Computed properties of CaPtGa (P63/mmc)

CaPtGa was derived from SrPtGa (P63/mmc) by replacing Sr by Ca.

Method
Our DFT code relaxed the cell in r2SCAN, with our DFT code's soft PAW datasets, plane waves to 500 eV, Gaussian smearing of 0.1 eV. A copy was also relaxed with PBEsol (our DFT code).

Computing times, on virtual CPUs of a shared AMD EPYC server
Method | k-points | One run
r2SCAN (our DFT code) | 10×10×4 | 34 s on 1 CPU
PBEsol (our DFT code) | 10×10×4 | 23 s on 1 CPU
MS2 (GPAW) | 10×10×4 | not given
HSE06 (our DFT code) | 8×8×3 | 30 s on 4 CPUs
One run is the wall time to compute the 6-atom cell from scratch, at fixed geometry with those k-points, plus any analysis of its bands, orbitals and charges, which differs between methods.

A machine-learned potential finds that this structure, once disturbed, distorts and gains at least 43 meV per atom. The plasma energy is the unscreened one, from the bands' slopes on the Fermi surface, which was sampled on a fine grid of its own, and not on the k-mesh. It is not the plasmon's energy, which is shifted by transitions between bands. Among metals that have been measured, Drude fits to optical data mostly come within 10% of such values for simple and noble metals. They are up to about 40% lower for transition metals and their compounds, and lower still for strongly correlated ones. The mean over directions is a root mean square. Spin-orbit coupling can matter with Pt: in tests on metals with 5d elements, it lowered the plasma energy by 5% typically and 17% at most. The product ρλ of resistivity and mean free path follows from the Fermi surface alone, which was sampled on a fine grid of its own, and not on the k-mesh. It assumes one mean free path λ for all electrons, and gives neither ρ nor λ by itself. The smaller it is, the less resistivity a thin film's or wire's surfaces add. As a guide to real films it is rough: among metals that have been measured, fits to resistivity against thickness match it for some, and are larger for most, at times tenfold. The mean over directions is a harmonic one, and can be far from the value in any one direction: here the values in the basal plane and along c differ by a factor of up to 1.7. Spin-orbit coupling can matter with Pt: in tests on W and Pt, it raised ρλ by 10 to 25%.

Properties
Method | Formation energy (eV/atom) | Volume per atom (Å³) | Drude plasma energy (mean over directions), in eV | Resistivity times mean free path, ρλ (mean over directions), in 10⁻¹⁶ Ω m²
r2SCAN | −0.931 | 21.17 | 6.32 | 9.9
PBEsol | −0.830 | 20.17 | 6.18 | 9.6

It has no band gap in r2SCAN. It has none in HSE06 either. VdW-DF2 in the program VASP disagrees on the volume per atom, giving 23.13 Å³.

Stability
At 0 K, PBEsol finds no imaginary vibration at the zone centre, though the machine-learned potential SevenNet-l3i5 finds it unstable, with imaginary vibration in a supercell of 24 atoms (down to 48i cm⁻¹).

Structure
data_CaPtGa
_symmetry_space_group_name_H-M 'P63/mmc'
_symmetry_Int_Tables_number 194
_cell_length_a 4.318
_cell_length_b 4.318
_cell_length_c 7.866
_cell_angle_alpha 90
_cell_angle_beta 90
_cell_angle_gamma 120
loop_
_atom_site_label
_atom_site_fract_x
_atom_site_fract_y
_atom_site_fract_z
Ga1 0.6667 0.3333 0.25
Ca1 0 0 0
Pt1 0.3333 0.6667 0.25